Monoclinic Pd3PtPb4 from first principles

Pd3PtPb4 was built from PdSn (Pnma) by replacing 25% of the Pd by Pt in an ordered pattern, then replacing Sn by Pb.

How was it computed?
Structure relaxed by r2SCAN in a DFT program. Relaxed separately: the hybrid HSE06, PBEsol and the machine-learned potential PET-MAD-S 1.6.

Computing times, on virtual CPUs of a shared Intel Xeon server
Method | k-points | One run
r2SCAN | 6×9×6 | 2.6 min on 2 CPUs
PBEsol | 6×9×6 | 3.5 min on 1 CPU
r2SCAN+SOC | 6×9×6 | 4.6 min on 4 CPUs
HSE06 | 5×7×5 | 2.2 min on 6 CPUs
HSE12s+SOC | 5×7×5 | 8.8 min on 16 CPUs
PET-MAD-S 1.6 | n/a | under 1 s on 1 CPU
One run is the wall time to compute the 8-atom cell from scratch, at fixed geometry with those k-points, plus any analysis of its bands, orbitals and charges, which differs between methods.

HSE06 tends to make a metal's bands too wide and its moments too large, so a GGA is often nearer to measurement. The density of states is a broadened average over interpolated bands, and can be 20% or more from the value at the Fermi level itself.

Where are the atoms?
The crystal is monoclinic (Pm). Its primitive cell in extended XYZ format, in Å:
8
Lattice="6.468 0 0.0088 0 4.0725 0 0.008 0 6.4959" pbc="T T T"
Pt 3.299 1.018 4.459
Pd 3.159 3.054 2.033
Pd 6.405 3.054 1.215
Pd 0.088 1.018 5.298
Pb 4.495 1.018 0.65
Pb 1.997 3.054 5.855
Pb 5.198 3.054 3.902
Pb 1.263 1.018 2.605

What does the calculation predict?
Property | r2SCAN | HSE06 | PBEsol | PET-MAD-S 1.6
Formation energy (eV/atom) | −0.288 | −0.399 | −0.233 | −0.277
Volume per atom (Å³) | 21.39 | 21.17 | 20.66 | 21.28
Bulk modulus (GPa) | n/a | n/a | 97 | 82
Density of states at E_F (states/eV per atom) | 0.34 | 0.28 | 0.36 | n/a
Highest phonon at Γ (cm⁻¹) | 140 | n/a | 146 | 140

It has no band gap in r2SCAN. It has none in HSE06 or HSE12s+SOC either.

What is known of its stability?
At 0 K, r2SCAN finds no imaginary vibration at the zone centre.